Relaxed structures: Cd2OS

Films of Cd2OS with (110) faces were cut to different thicknesses. Each has the bulk's composition, and bare surfaces. The in-plane lattice was held at the bulk's, and all atoms relaxed.

Cd2OS (I-42d), relaxed in HSE06 (VASP):
{"group": "I-42d", "cell": {"a": 5.508, "c": 10.818}, "sites": [["Cd", "8d", 0.1997, 0.75, 0.125], ["O", "4a", 0, 0, 0], ["S", "4b", 0, 0, 0.5]]}

Cd2OS (I-42d), relaxed in LDA (SIESTA):
{"group": "I-42d", "cell": {"a": 5.412, "c": 10.632}, "sites": [["Cd", "8d", 0.1983, 0.75, 0.125], ["O", "4a", 0, 0, 0], ["S", "4b", 0, 0, 0.5]]}

The (110) surface of Cd2OS (I-42d), 3.9 Å film, relaxed in HSE06 (VASP):
8
Lattice="6.6648 0.0172 0 -2.1303 6.3152 0 0 0 15.312" pbc="T T F"
S 4.541 6.085 6.218
Cd 2.334 5.772 7.107
Cd 0.557 1.855 7.343
O 1.705 3.694 7.468
O 2.77 0.536 7.844
Cd -0.508 5.012 7.969
Cd 3.399 2.614 8.205
S 5.606 2.928 9.094

The (110) surface of Cd2OS (I-42d), 3.9 Å film, relaxed in PBEsol (VASP) (doubtful: this method may have relaxed the cell to another structure than the given one):
8
Lattice="6.6286 0.0001 0 -2.1348 6.2754 0 0 0 15.312" pbc="T T F"
S 6.542 0.072 6.189
O 1.988 3.331 7.097
Cd 2.405 5.392 7.168
Cd 0.243 2.187 7.345
Cd -0.824 5.325 7.967
Cd 3.473 2.254 8.144
O 3.055 0.194 8.215
S 5.475 3.21 9.123

The (110) surface of Cd2OS (I-42d), 3.9 Å film, relaxed in r2SCAN (VASP):
8
Lattice="6.6706 0.0007 0 -2.1478 6.3153 0 0 0 15.312" pbc="T T F"
S 4.528 5.996 6.232
Cd 2.314 5.854 7.146
Cd 0.611 1.783 7.37
O 1.649 3.736 7.475
O 2.723 0.578 7.837
Cd -0.463 4.941 7.942
Cd 3.388 2.697 8.166
S 5.602 2.838 9.08

The (110) surface of Cd2OS (I-42d), 3.9 Å film, relaxed in LDA (SIESTA):
8
Lattice="6.5504 0.0158 0 -2.0948 6.2065 0 0 0 15.312" pbc="T T F"
S 4.479 5.878 6.225
Cd 2.287 5.786 7.143
Cd 0.597 1.75 7.347
O 1.615 3.689 7.482
O 2.662 0.586 7.83
Cd -0.451 4.853 7.965
Cd 3.334 2.683 8.169
S 5.527 2.774 9.087

The (110) surface of Cd2OS (I-42d), 5.8 Å film, relaxed in HSE06 (VASP):
12
Lattice="6.6648 0.0172 0 -2.1303 6.3152 0 0 0 17.2416" pbc="T T F"
S -2.096 6.292 6.184
Cd 0.299 2.298 6.836
Cd 2.453 5.431 7.065
O 2.073 3.357 7.175
Cd -0.996 5.739 8.51
O 3.266 0.056 8.621
S 5.473 3.266 8.621
Cd 3.178 2.278 8.732
O 6.421 0.14 10.067
Cd 2.45 5.427 10.177
Cd 0.188 2.143 10.406
S 2.3 3.141 11.058

The (110) surface of Cd2OS (I-42d), 5.8 Å film, relaxed in PBEsol (VASP):
12
Lattice="6.6286 0.0001 0 -2.1348 6.2754 0 0 0 17.2416" pbc="T T F"
S 0.049 0.008 6.137
Cd 0.328 2.281 6.896
Cd 2.477 5.442 7.112
O 2.081 3.371 7.237
Cd -1.018 5.705 8.439
O 3.228 0.062 8.621
S 5.425 3.235 8.621
Cd 3.147 2.264 8.803
O 6.354 0.082 10.005
Cd 2.386 5.315 10.13
Cd 0.193 2.092 10.345
S 2.255 3.089 11.105

The (110) surface of Cd2OS (I-42d), 5.8 Å film, relaxed in r2SCAN (VASP):
12
Lattice="6.6706 0.0007 0 -2.1478 6.3153 0 0 0 17.2416" pbc="T T F"
S 0.062 0.02 6.125
Cd 0.347 2.315 6.866
Cd 2.499 5.493 7.1
O 2.085 3.419 7.268
Cd -1.012 5.735 8.448
O 3.253 0.06 8.621
S 5.47 3.249 8.621
Cd 3.177 2.27 8.793
O 6.367 0.083 9.973
Cd 2.389 5.339 10.142
Cd 0.181 2.084 10.376
S 2.263 3.093 11.117

The (110) surface of Cd2OS (I-42d), 7.7 Å film, relaxed in HSE06 (VASP):
16
Lattice="6.6648 0.0172 0 -2.1303 6.3152 0 0 0 19.1712" pbc="T T F"
S 4.55 6.269 6.388
Cd 0.277 2.313 6.842
O 2.129 3.281 6.821
Cd 2.401 5.336 7.175
Cd 3.25 2.245 8.353
Cd -1.01 5.759 8.636
O 3.285 0.053 8.664
S 5.523 3.239 8.662
O 6.617 0.062 10.507
S 2.191 3.23 10.509
Cd 2.322 5.768 10.536
Cd -0.083 2.236 10.819
Cd -0.931 5.327 11.996
Cd 3.609 2.322 12.329
O 5.462 3.29 12.35
S 1.218 6.26 12.783

The (110) surface of Cd2OS (I-42d), 7.7 Å film, relaxed in PBEsol (VASP):
16
Lattice="6.6286 0.0001 0 -2.1348 6.2754 0 0 0 19.1712" pbc="T T F"
S 4.503 6.21 6.398
O 2.132 3.245 6.78
Cd 0.282 2.281 6.936
Cd 2.388 5.283 7.24
Cd 3.226 2.224 8.338
Cd -1.038 5.734 8.627
O 3.253 0.05 8.682
S 5.476 3.213 8.704
O 6.568 0.05 10.489
S 2.162 3.213 10.467
Cd 2.276 5.734 10.544
Cd -0.089 2.224 10.833
Cd -0.927 5.283 11.931
Cd 3.596 2.281 12.235
O 5.446 3.245 12.392
S 1.189 6.21 12.774

The (110) surface of Cd2OS (I-42d), 7.7 Å film, relaxed in r2SCAN (VASP):
16
Lattice="6.6706 0.0007 0 -2.1478 6.3153 0 0 0 19.1712" pbc="T T F"
S 4.537 6.251 6.384
O 2.136 3.269 6.791
Cd 0.275 2.307 6.883
Cd 2.396 5.32 7.21
Cd 3.246 2.23 8.33
Cd -1.034 5.77 8.633
O 3.281 0.046 8.676
S 5.515 3.228 8.687
O 6.616 0.047 10.495
S 2.18 3.228 10.484
Cd 2.302 5.77 10.538
Cd -0.089 2.23 10.841
Cd -0.939 5.32 11.961
Cd 3.61 2.307 12.288
O 5.471 3.27 12.38
S 1.202 6.251 12.787

The (110) surface of Cd2OS (I-42d), 7.7 Å film, relaxed in LDA (SIESTA):
16
Lattice="6.5504 0.0158 0 -2.0948 6.2065 0 0 0 19.1712" pbc="T T F"
S 4.474 6.163 6.43
O 2.121 3.204 6.757
Cd 0.27 2.286 6.995
Cd 2.365 5.215 7.26
Cd 3.207 2.189 8.291
O 3.217 0.055 8.684
Cd -1.011 5.69 8.651
S 5.408 3.2 8.773
S 2.133 3.192 10.399
O 6.492 0.063 10.487
Cd 2.264 5.698 10.521
Cd -0.068 2.181 10.88
Cd -0.91 5.207 11.912
Cd 3.546 2.294 12.177
O 5.396 3.212 12.414
S 1.198 6.155 12.742
